Relaxed structures: HfZrSn4S8Se4

One point defect at a time was put into HfZrSn4S8Se4: S vacancy (site 8 of 8); Se vacancy (site 2 of 4); Sn interstitial. The perfect cell has 36 atoms. Its lattice was held, and the atoms relaxed.

HfZrSn4S8Se4 (P1), relaxed in r2SCAN+D3(BJ):
36
Lattice="-3.7008 -6.4163 0.0001 7.4071 -0.0032 -0.0001 1.8501 3.208 18.0431" pbc="T T T"
Sn -1.849 -3.208 0.009
Sn 1.854 -3.21 0.008
Sn 0.001 0 0.008
Sn 3.705 -0.002 0.008
S 0.003 -4.279 1.456
S 3.707 -4.281 1.455
S 1.854 -1.071 1.455
S 5.557 -1.072 1.456
S -1.869 -5.359 4.447
S 3.685 -2.153 4.447
S 1.877 -5.336 4.459
S 0.024 -2.127 4.459
Zr -1.849 -3.209 5.832
Hf 1.856 -3.21 5.845
Hf 0.003 0 5.845
Zr 3.705 -0.003 5.832
Se 0.011 -4.274 7.453
Se 3.699 -4.285 7.453
Se 1.845 -1.075 7.453
Se 5.565 -1.067 7.453
Se -0.003 -2.139 10.564
Se 3.701 -2.14 10.564
Se 1.848 1.07 10.564
Se 5.551 1.068 10.564
Sn 1.85 -3.21 12.169
Sn 5.553 -3.211 12.169
Sn 3.7 -0.002 12.169
Sn 7.404 -0.003 12.169
S 1.849 -1.071 13.623
S 5.553 -1.072 13.623
S 3.7 2.137 13.623
S 7.403 2.136 13.623
S 0.002 -2.139 16.607
S 3.705 -2.141 16.607
S 1.852 1.069 16.607
S 5.556 1.067 16.607

HfZrSn4S8Se4 (P1), relaxed in PBE+D3(BJ):
36
Lattice="-3.695 -6.4089 0.0006 7.3978 -0.0045 -0.0006 1.8461 3.2037 17.6124" pbc="T T T"
Sn -1.847 -3.205 0.003
Sn 1.852 -3.207 0.003
Sn 0.001 -0.001 0.003
Sn 3.7 -0.003 0.003
S 0.004 -4.275 1.471
S 3.703 -4.277 1.47
S 1.852 -1.071 1.47
S 5.55 -1.073 1.47
S -1.864 -5.352 4.305
S 1.873 -5.332 4.315
S 0.021 -2.126 4.315
S 3.683 -2.149 4.304
Zr -1.847 -3.206 5.692
Hf 1.853 -3.207 5.706
Hf 0.002 0 5.706
Zr 3.699 -0.004 5.692
Se 0.009 -4.27 7.332
Se 3.697 -4.279 7.333
Se 1.845 -1.072 7.333
Se 5.555 -1.068 7.332
Se -0.003 -2.137 10.249
Se 3.697 -2.138 10.25
Se 1.846 1.068 10.25
Se 5.543 1.065 10.249
Sn 1.848 -3.207 11.88
Sn 5.547 -3.209 11.881
Sn 3.696 -0.003 11.881
Sn 7.394 -0.005 11.879
S 1.847 -1.071 13.355
S 5.546 -1.073 13.356
S 3.695 2.134 13.356
S 7.393 2.131 13.354
S 5.547 1.064 16.15
S 0.001 -2.138 16.15
S 3.699 -2.14 16.15
S 1.848 1.066 16.15

A neutral S vacancy (site 8 of 8) in HfZrSn4S8Se4 (P1), 36-atom cell, relaxed in r2SCAN+D3(BJ):
35
Lattice="-3.7008 -6.4163 0.0001 7.4071 -0.0032 -0.0001 1.8501 3.208 18.0431" pbc="T T T"
Sn 0.057 -6.201 0.251
Sn -1.634 -3.272 0.251
S 3.793 -4.229 1.371
S 1.942 -1.023 1.37
S 0.36 -4.073 1.452
S 5.592 -1.052 1.516
S -1.819 -5.331 4.45
S 1.928 -5.309 4.465
S 0.073 -2.095 4.464
S 3.73 -2.125 4.452
Zr -1.802 -3.181 5.834
Hf 1.904 -3.181 5.85
Zr 3.752 0.026 5.835
Hf 0.053 0.03 5.851
Se 3.745 -4.257 7.459
Se 0.057 -4.246 7.457
Se 1.892 -1.048 7.461
Se 5.611 -1.04 7.458
Se -0.116 -2.205 10.601
Se 3.605 -2.205 10.591
Se 1.744 1.018 10.592
Se 5.442 1.004 10.585
Sn 1.742 -3.274 12.192
Sn 5.438 -3.278 12.215
Sn 3.59 -0.066 12.19
Sn 7.295 -0.066 12.192
S 1.746 -1.131 13.643
S 7.267 2.057 13.645
S 5.438 -1.13 13.665
S 3.593 2.067 13.665
S 3.581 -2.407 16.561
S 0.069 -2.1 16.637
S 1.561 1.094 16.56
Sn 3.931 0.128 17.428
Sn -1.808 -3.184 18.02

A neutral S vacancy (site 8 of 8) in HfZrSn4S8Se4 (P1), 36-atom cell, relaxed in PBE+D3(BJ):
35
Lattice="-3.695 -6.4089 0.0006 7.3978 -0.0045 -0.0006 1.8461 3.2037 17.6124" pbc="T T T"
Sn 0.067 -6.194 0.245
Sn -1.625 -3.262 0.246
S 3.782 -4.214 1.378
S 1.946 -1.037 1.377
S 0.387 -4.056 1.451
S 5.6 -1.045 1.531
S -1.808 -5.321 4.306
S 1.931 -5.302 4.323
S 0.078 -2.089 4.321
S 3.732 -2.119 4.309
Zr -1.794 -3.176 5.693
Hf 1.908 -3.175 5.713
Hf 0.059 0.033 5.714
Zr 3.753 0.028 5.695
Se 0.059 -4.24 7.335
Se 3.749 -4.248 7.34
Se 1.898 -1.043 7.345
Se 5.607 -1.04 7.335
Se -0.134 -2.212 10.288
Se 3.599 -2.21 10.278
Se 1.734 1.02 10.278
Se 5.42 0.994 10.263
Sn 1.727 -3.278 11.894
Sn 5.417 -3.283 11.944
Sn 3.572 -0.073 11.9
Sn 7.273 -0.073 11.894
S 1.732 -1.136 13.369
S 5.419 -1.13 13.403
S 7.228 2.037 13.375
S 3.58 2.054 13.403
S 3.579 -2.411 16.097
S 1.555 1.096 16.097
S 0.071 -2.097 16.184
Sn 3.94 0.135 16.962
Sn -1.8 -3.179 17.585

A neutral Se vacancy (site 2 of 4) in HfZrSn4S8Se4 (P1), 36-atom cell, spin-polarized, relaxed in r2SCAN+D3(BJ):
35
Lattice="-3.7008 -6.4163 0.0001 7.4071 -0.0032 -0.0001 1.8501 3.208 18.0431" pbc="T T T"
Sn 1.853 -3.209 0.016
Sn 5.556 -3.211 0.019
Sn 3.703 -0.002 0.019
Sn 7.406 -0.003 0.018
S 0.003 -4.277 1.469
S 3.704 -4.279 1.468
S 1.851 -1.071 1.467
S 5.555 -1.071 1.469
S -1.854 -5.353 4.388
S 1.872 -5.344 4.484
S 3.681 -2.155 4.464
S 0.013 -2.126 4.485
Hf 0.077 0.041 5.742
Zr -1.847 -3.245 5.818
Zr 3.678 0.013 5.822
Hf 1.869 -3.204 5.867
Se -0.001 -4.283 7.469
Se 3.705 -4.325 7.455
Se 1.817 -1.05 7.456
Se 3.711 -2.135 10.549
Se -0.013 -2.133 10.55
Se 1.85 1.068 10.562
Se 5.552 1.055 10.551
Sn 1.85 -3.21 12.147
Sn 5.554 -3.211 12.166
Sn 3.701 -0.002 12.167
Sn 7.404 -0.004 12.167
S 1.849 -1.078 13.613
S 5.552 -1.072 13.621
S 3.706 2.142 13.613
S 7.398 2.14 13.612
S 0.001 -2.14 16.618
S 3.702 -2.142 16.616
S 1.849 1.069 16.615
S 5.555 1.068 16.616

A neutral Se vacancy (site 2 of 4) in HfZrSn4S8Se4 (P1), 36-atom cell, spin-polarized, relaxed in PBE+D3(BJ):
35
Lattice="-3.695 -6.4089 0.0006 7.3978 -0.0045 -0.0006 1.8461 3.2037 17.6124" pbc="T T T"
Sn -1.847 -3.203 0.02
Sn 1.852 -3.206 0.014
Sn 0 0.001 0.019
Sn 3.7 -0.002 0.021
S 0.006 -4.269 1.491
S 3.698 -4.273 1.49
S 1.848 -1.072 1.49
S 5.548 -1.071 1.491
S -1.845 -5.346 4.248
S 1.867 -5.347 4.343
S 0.005 -2.125 4.343
S 3.698 -2.141 4.34
Hf 0.07 0.035 5.621
Zr -1.842 -3.263 5.684
Hf 1.866 -3.202 5.724
Zr 3.655 0.024 5.686
Se 3.704 -4.319 7.337
Se 1.819 -1.049 7.338
Se -0.002 -4.283 7.351
Se -0.022 -2.125 10.226
Se 3.714 -2.13 10.225
Se 5.544 1.043 10.226
Se 1.846 1.067 10.246
Sn 1.846 -3.207 11.838
Sn 5.546 -3.208 11.876
Sn 3.695 -0.003 11.878
Sn 7.393 -0.005 11.877
S 1.844 -1.082 13.338
S 3.702 2.143 13.338
S 7.381 2.139 13.336
S 5.543 -1.072 13.352
S 0.003 -2.139 16.168
S 3.7 -2.141 16.165
S 1.849 1.067 16.162
S 5.548 1.064 16.164

A neutral Sn interstitial in HfZrSn4S8Se4 (P1), 36-atom cell, relaxed in r2SCAN+D3(BJ):
37
Lattice="-3.7008 -6.4163 0.0001 7.4071 -0.0032 -0.0001 1.8501 3.208 18.0431" pbc="T T T"
Sn 1.851 -3.208 0.016
Sn 5.555 -3.209 0.022
Sn 3.701 0 0.026
Sn 7.405 -0.002 0.02
S 0.003 -4.275 1.459
S 3.702 -4.281 1.454
S 1.847 -1.073 1.457
S 5.557 -1.072 1.46
S -1.88 -5.36 4.161
S 1.886 -5.333 4.174
S 3.681 -2.161 4.157
S 0.028 -2.123 4.24
Zr 3.703 -0.004 5.486
Hf 1.889 -3.229 5.571
Zr 5.525 -3.231 5.568
Hf 7.409 0.031 5.571
Se 3.694 -4.286 7.225
Se 0.012 -4.239 7.195
Se 1.817 -1.091 7.195
Se 5.595 -1.083 7.199
Sn 3.711 0.005 9.024
Se 3.704 -2.233 10.773
Se 0 -2.14 10.794
Se 1.769 1.112 10.773
Se 5.638 1.112 10.775
Sn -1.819 -3.192 12.461
Sn 1.82 -3.192 12.463
Sn 0.001 -0.04 12.465
Sn 3.704 -0.004 12.472
S 1.852 -1.074 13.894
S 5.556 -1.076 13.892
S 3.701 2.136 13.892
S 7.405 2.134 13.858
S 0 -2.136 16.627
S 3.7 -2.141 16.624
S 1.846 1.073 16.623
S 5.555 1.073 16.625

A neutral Sn interstitial in HfZrSn4S8Se4 (P1), 36-atom cell, relaxed in PBE+D3(BJ):
37
Lattice="-3.695 -6.4089 0.0006 7.3978 -0.0045 -0.0006 1.8461 3.2037 17.6124" pbc="T T T"
Sn 1.85 -3.206 0.006
Sn 5.549 -3.208 0.017
Sn 3.696 -0.001 0.022
Sn 7.396 -0.003 0.014
S 0.004 -4.27 1.47
S 3.697 -4.277 1.465
S 1.845 -1.074 1.468
S 5.55 -1.073 1.47
S -1.855 -5.363 4.02
S 1.864 -5.34 4.033
S 3.679 -2.139 4.017
S 0.027 -2.125 4.08
Hf 1.891 -3.232 5.422
Zr 5.513 -3.234 5.413
Zr 3.698 -0.009 5.395
Hf 7.399 0.031 5.418
Se 3.694 -4.284 7.094
Se 0.008 -4.198 7.071
Se 1.782 -1.111 7.073
Se 5.623 -1.11 7.075
Sn 3.709 0 8.823
Se 3.696 -2.283 10.446
Se 1.725 1.141 10.443
Se 5.673 1.142 10.447
Se -0.001 -2.134 10.488
Sn -1.815 -3.185 12.187
Sn 1.813 -3.185 12.193
Sn 0 -0.039 12.188
Sn 3.698 -0.002 12.171
S 1.851 -1.069 13.631
S 5.545 -1.072 13.628
S 3.694 2.13 13.629
S 7.395 2.131 13.603
S 0 -2.134 16.171
S 3.694 -2.141 16.165
S 1.842 1.071 16.165
S 5.548 1.071 16.166
